Relaxed structures: Al2B4PAs5

In Al2B4PAs5, one As atom in 15 (site 3 of 5) was replaced by Si or Sb. All runs used one cell of 36 atoms, in which the atoms and the lattice relaxed.

Al2B4PAs5 (Cm), relaxed in vdW-DF2 (VASP):
{"group": "Cm", "cell": {"a": 13.452, "b": 3.634, "c": 8.905, "beta": 106.03}, "sites": [["Al", "2a", 0.1762, 0.5, 0.9881], ["Al", "2a", 0.4054, 0, 0.9169], ["As", "2a", 0.0582, 0.5, 0.1482], ["As", "2a", 0.1056, 0.5, 0.6972], ["As", "2a", 0.2227, 0, 0.446], ["As", "2a", 0.2884, 0, 0.0802], ["As", "2a", 0.4421, 0.5, 0.3932], ["B", "2a", 0.0066, 0, 0.636], ["B", "2a", 0.0684, 0, 0.2847], ["B", "2a", 0.2406, 0.5, 0.5894], ["B", "2a", 0.3484, 0, 0.3286], ["P", "2a", 0.3874, 0.5, 0.7415]]}

Si substituting for As (site 3 of 5) in Al2B4PAs5 (Cm), 1 in 15, relaxed in r2SCAN (our DFT code):
36
Lattice="6.4955 -5.2748 -0.0317 6.4955 5.2748 -0.0317 -2.3433 0 8.4373" pbc="T T T"
As 10.074 -1.756 0.691
As 3.554 0 0.7
As 10.074 1.756 0.691
As 6.917 -3.524 1.245
As 6.911 0 1.24
As 6.917 3.524 1.245
B 6.718 -1.762 2.363
B 0.195 0 2.416
B 6.718 1.762 2.363
B 3.765 -3.549 2.79
B 3.748 0 2.77
B 3.765 3.549 2.79
As 4.815 -1.767 3.287
Si 11.323 0 3.269
As 4.815 1.767 3.287
As 8.348 -1.758 3.712
As 1.842 0 3.739
As 8.348 1.758 3.712
B 1.715 -1.759 4.944
B 8.21 0 4.916
B 1.715 1.759 4.944
B 5.107 -1.759 5.319
B -1.401 0 5.326
B 5.107 1.759 5.319
As 6.237 -3.522 5.815
As 6.24 0 5.823
As 6.237 3.522 5.815
P 3.291 -1.761 6.21
P 9.793 0 6.172
P 3.291 1.761 6.21
Al 3.124 -3.526 7.728
Al 3.118 0 7.726
Al 3.124 3.526 7.728
Al -0.035 -1.778 8.272
Al 6.472 0 8.255
Al -0.035 1.778 8.272

Si substituting for As (site 3 of 5) in Al2B4PAs5 (Cm), 1 in 15, relaxed in PBEsol (our DFT code):
36
Lattice="6.4442 -5.2462 -0.0348 6.4442 5.2462 -0.0348 -2.3288 0 8.4442" pbc="T T T"
As 10 -1.747 0.704
As 3.523 0 0.711
As 10 1.747 0.704
As 6.868 -3.506 1.268
As 6.862 0 1.261
As 6.868 3.506 1.268
B 6.659 -1.752 2.371
B 0.193 0 2.426
B 6.659 1.752 2.371
B 3.728 -3.526 2.794
B 3.713 0 2.772
B 3.728 3.526 2.794
As 4.768 -1.757 3.287
Si 11.226 0 3.265
As 4.768 1.757 3.287
As 8.279 -1.748 3.714
As 1.826 0 3.745
As 8.279 1.748 3.714
B 1.7 -1.75 4.945
B 8.143 0 4.913
B 1.7 1.75 4.945
B 5.065 -1.749 5.314
B -1.388 0 5.328
B 5.065 1.749 5.314
As 6.184 -3.504 5.797
As 6.187 0 5.806
As 6.184 3.504 5.797
P 3.264 -1.752 6.202
P 9.716 0 6.157
P 3.264 1.752 6.202
Al 3.107 -3.509 7.732
Al 3.099 0 7.731
Al 3.107 3.509 7.732
Al 6.41 0 8.24
Al -0.048 -1.773 8.259
Al -0.048 1.773 8.259

Si substituting for As (site 3 of 5) in Al2B4PAs5 (Cm), 1 in 15, relaxed in vdW-DF2 (VASP):
36
Lattice="6.6869 -5.4272 -0.0311 6.6869 5.4272 -0.0311 -2.4108 0 8.5969" pbc="T T T"
As 10.37 -1.807 0.678
As 3.66 0 0.688
As 10.37 1.807 0.678
As 7.108 0 1.244
As 7.111 -3.626 1.252
As 7.111 3.626 1.252
B 6.921 -1.81 2.409
B 6.921 1.81 2.409
B 0.175 0 2.474
B 3.901 -3.679 2.834
B 3.864 0 2.811
B 3.901 3.679 2.834
Si 11.662 0 3.334
As 4.963 -1.821 3.352
As 4.963 1.821 3.352
As 8.605 -1.805 3.785
As 1.899 0 3.812
As 8.605 1.805 3.785
B 8.471 0 5.025
B 1.788 -1.812 5.05
B 1.788 1.812 5.05
B 5.237 -1.809 5.429
B -1.472 0 5.409
B 5.237 1.809 5.429
As 6.415 -3.624 5.945
As 6.415 3.624 5.945
As 6.416 0 5.952
P 3.387 -1.812 6.341
P 10.08 0 6.304
P 3.387 1.812 6.341
Al 3.214 -3.626 7.855
Al 3.208 0 7.853
Al 3.214 3.626 7.855
Al 6.668 0 8.436
Al -0.033 -1.825 8.457
Al -0.033 1.825 8.457

Sb substituting for As (site 3 of 5) in Al2B4PAs5 (Cm), 1 in 15, relaxed in r2SCAN (our DFT code):
36
Lattice="6.5701 -5.3301 -0.0281 6.5701 5.3301 -0.0281 -2.3655 0 8.4421" pbc="T T T"
As 10.161 -1.786 0.644
As 10.161 1.786 0.644
As 3.609 0 0.69
As 7.015 -3.542 1.214
As 6.995 0 1.244
As 7.015 3.542 1.214
B 0.338 0 2.345
B 6.781 -1.784 2.369
B 6.781 1.784 2.369
B 3.726 -3.452 2.741
B 3.726 3.452 2.741
B 3.816 0 2.777
As 4.866 -1.758 3.288
Sb 11.442 0 3.259
As 4.866 1.758 3.288
As 8.409 -1.798 3.723
As 1.898 0 3.745
As 8.409 1.798 3.723
B 8.322 0 4.917
B 1.742 -1.767 4.952
B 1.742 1.767 4.952
B 5.171 -1.779 5.33
B 5.171 1.779 5.33
B -1.384 0 5.493
As 6.316 0 5.832
As 6.323 -3.548 5.855
As 6.323 3.548 5.855
P 3.338 -1.778 6.225
P 9.893 0 6.231
P 3.338 1.778 6.225
Al 3.157 -3.547 7.744
Al 3.167 0 7.735
Al 3.157 3.547 7.744
Al -0.007 -1.776 8.297
Al 6.544 0 8.285
Al -0.007 1.776 8.297

Sb substituting for As (site 3 of 5) in Al2B4PAs5 (Cm), 1 in 15, relaxed in PBEsol (our DFT code):
36
Lattice="6.5194 -5.3036 -0.0337 6.5194 5.3036 -0.0337 -2.3543 0 8.4441" pbc="T T T"
As 10.084 -1.775 0.646
As 10.084 1.775 0.646
As 3.585 0 0.701
As 6.968 -3.523 1.232
As 6.968 3.523 1.232
As 6.945 0 1.266
B 6.719 -1.775 2.373
B 0.33 0 2.352
B 6.719 1.775 2.373
B 3.684 -3.432 2.74
B 3.684 3.432 2.74
B 3.778 0 2.778
Sb 11.341 0 3.247
As 4.818 -1.75 3.285
As 4.818 1.75 3.285
As 8.336 -1.788 3.72
As 1.878 0 3.748
As 8.336 1.788 3.72
B 8.256 0 4.908
B 1.727 -1.758 4.951
B 1.727 1.758 4.951
B 5.13 -1.771 5.32
B 5.13 1.771 5.32
B -1.375 0 5.487
As 6.272 -3.53 5.832
As 6.264 0 5.808
As 6.272 3.53 5.832
P 3.313 -1.769 6.211
P 9.815 0 6.209
P 3.313 1.769 6.211
Al 3.137 -3.53 7.741
Al 3.148 0 7.733
Al 3.137 3.53 7.741
Al -0.02 -1.768 8.281
Al 6.474 0 8.263
Al -0.02 1.768 8.281

Sb substituting for As (site 3 of 5) in Al2B4PAs5 (Cm), 1 in 15, relaxed in vdW-DF2 (VASP):
36
Lattice="6.7647 -5.484 -0.0288 6.7647 5.484 -0.0288 -2.4357 0 8.6099" pbc="T T T"
As 10.46 -1.841 0.632
As 10.46 1.841 0.632
As 3.712 0 0.675
As 7.217 -3.646 1.217
As 7.195 0 1.245
As 7.217 3.646 1.217
B 6.989 -1.834 2.415
B 0.346 0 2.393
B 6.989 1.834 2.415
B 3.853 -3.556 2.783
B 3.94 0 2.818
B 3.853 3.556 2.783
Sb 11.786 0 3.323
As 5.016 -1.808 3.353
As 5.016 1.808 3.353
As 8.669 -1.851 3.798
As 1.961 0 3.819
As 8.669 1.851 3.798
B 8.59 0 5.029
B 1.814 -1.819 5.061
B 1.814 1.819 5.061
B 5.297 -1.83 5.444
B 5.297 1.83 5.444
B -1.452 0 5.604
As 6.498 -3.653 5.991
As 6.491 0 5.969
As 6.498 3.653 5.991
P 3.431 -1.829 6.363
P 10.184 0 6.372
P 3.431 1.829 6.363
Al 3.244 -3.65 7.882
Al 3.253 0 7.871
Al 3.244 3.65 7.882
Al -0.005 -1.828 8.485
Al 6.746 0 8.476
Al -0.005 1.828 8.485
